Relaxed structures: AgBiO2

In AgBiO2, every Ag atom was replaced by Na, K or Cu. Each began in the structure of AgBiO2, and the atoms and the lattice relaxed within its symmetry.

NaBiO2 (P4mm), unstable to distortion according to a learned potential, relaxed in PBEsol (VASP):
{"group": "P4mm", "cell": {"a": 4.108, "c": 3.627}, "sites": [["Bi", "1b", 0.5, 0.5, 0.7559], ["Na", "1a", 0, 0, 0.261], ["O", "2c", 0, 0.5, 0.9915]]}

KBiO2 (P4mm), unstable to distortion according to a learned potential, relaxed in PBEsol (VASP):
{"group": "P4mm", "cell": {"a": 4.229, "c": 3.905}, "sites": [["Bi", "1b", 0.5, 0.5, 0.7732], ["K", "1a", 0, 0, 0.3413], ["O", "2c", 0, 0.5, 0.9428]]}

KBiO2 (P4mm), held on the lattice of AgBiO2, relaxed in PBEsol (VASP):
{"group": "P4mm", "cell": {"a": 4.038, "c": 3.662}, "sites": [["Bi", "1b", 0.5, 0.5, 0.7337], ["K", "1a", 0, 0, 0.3625], ["O", "2c", 0, 0.5, 0.9519]]}
